Computed properties of LaRhPdBiAs (P4/nmm)

This crystal was built from LaRhPdSbAs (P4/nmm) by replacing Sb by Bi.

VASP relaxed the cell in r2SCAN, with PBE PAW potentials (As, Rh_pv, Pd, La, Bi_d), a 450 eV cutoff, Gaussian smearing of 0.1 eV. That geometry also served for mTASK (VASP). A copy was also relaxed with PBEsol (VASP) and the machine-learned potential MACE-MPA-0.

Computing times, on virtual CPUs of a shared Intel Xeon server
Method | k-points | One run
r2SCAN (VASP) | 7×7×3 | not given
r2SCAN (GPAW) | 7×7×3 | 9 min on 4 CPUs
PBEsol (VASP) | 7×7×3 | not given
mTASK (VASP) | 7×7×3 | not given
MACE-MPA-0 | n/a | under 1 s on 1 CPU
One run is the wall time to compute the 10-atom cell from scratch, at fixed geometry with those k-points, plus any analysis of its bands, orbitals and charges, which differs between methods.

mTASK is a more strongly nonlocal form of the meta-GGA TASK, made for the gaps of low-dimensional materials. The density of states is a broadened average over interpolated bands, and can be 20% or more from the value at the Fermi level itself. The k-mesh alone can make changes of about 3% in the density of states, so its trend here is hardly resolved.

Tetragonal, P4/nmm (No. 129, origin choice 1), with a = 4.585 Å, c = 10.292 Å
As 2b (0, 0, 1/2)
Rh 2c (0, 1/2, 0.4098)
Pd 2a (0, 0, 0)
Bi 2c (0, 1/2, 0.1470)
La 2c (1/2, 0, 0.2734)

At 0 K, MACE-MPA-0 finds no imaginary vibration in a supercell of 40 atoms.

Property | r2SCAN | PBEsol | MACE-MPA-0 | mTASK
Formation energy (eV/atom) | −0.919 | −0.843 | −0.821 | n/a
Volume per atom (Å³) | 21.63 | 21.00 | 22.01 | n/a
Bulk modulus (GPa) | n/a | n/a | 89 | n/a
Density of states within 0.4 eV of E_F (states/eV per atom) | 0.42 | 0.45 | n/a | 0.36

It has no band gap in r2SCAN.